Relaxed structures: GeSi5N8

One point defect at a time was put into GeSi5N8: N vacancy (next to 1 Ge and 3 Si); N vacancy (next to 4 Si). The perfect cell has 28 atoms. Its lattice was held, and the atoms relaxed.

A neutral N vacancy (next to 1 Ge and 3 Si) in GeSi5N8 (R-3m), 28-atom cell, relaxed in PBE (VASP):
27
Lattice="-5.5611 0 0 -2.7806 4.8161 0 2.7806 1.6054 -9.1257" pbc="T T T"
Ge -2.781 1.615 -9.115
Si -2.781 4.825 -8.525
N -2.781 3.165 -7.918
N 0 3.225 -7.901
N -4.22 5.674 -7.913
N -1.341 5.674 -7.913
Si -5.561 4.854 -6.852
Si -4.186 2.439 -6.816
Si -1.375 2.439 -6.816
N -2.781 1.671 -5.846
N 0 1.742 -5.751
N -4.232 4.044 -5.775
N -1.329 4.044 -5.775
Si -2.781 4.879 -5.158
Ge -5.561 3.408 -4.449
Si -2.781 1.569 -4.021
N -4.219 2.415 -3.343
N -1.342 2.415 -3.343
N -2.781 4.775 -3.342
Si 0 1.546 -2.344
Si -4.138 3.89 -2.243
Si -1.423 3.89 -2.243
N -4.206 0.709 -1.279
N -1.355 0.709 -1.279
N -5.561 3.159 -1.234
N -2.781 3.226 -1.192
Si -2.781 1.547 -0.595

A neutral N vacancy (next to 4 Si) in GeSi5N8 (R-3m), 28-atom cell, spin-polarized, relaxed in PBE (VASP):
27
Lattice="-5.5611 0 0 -2.7806 4.8161 0 2.7806 1.6054 -9.1257" pbc="T T T"
Si -2.781 4.816 -8.552
N -2.781 3.146 -7.901
N -4.226 5.651 -7.901
N -1.335 5.651 -7.901
Si -4.165 2.405 -6.791
Si -1.396 2.405 -6.791
Si -5.561 4.823 -6.791
N -2.781 1.605 -5.771
N 0 1.666 -5.776
N -4.223 3.983 -5.776
N -1.338 3.983 -5.776
Si -2.781 4.816 -5.131
Ge -5.561 3.211 -4.547
Si -2.781 1.605 -3.939
N -2.781 4.816 -3.356
N -4.231 2.443 -3.349
N -1.33 2.443 -3.349
N -5.561 4.747 -3.349
Si 0 1.599 -2.288
Si -4.165 4.017 -2.288
Si -1.396 4.017 -2.288
N -4.241 0.762 -1.268
N -1.32 0.762 -1.268
N -2.781 3.292 -1.268
N -5.561 3.211 -1.234
Si -2.781 1.605 -0.626
Ge -2.781 4.816 -0.02
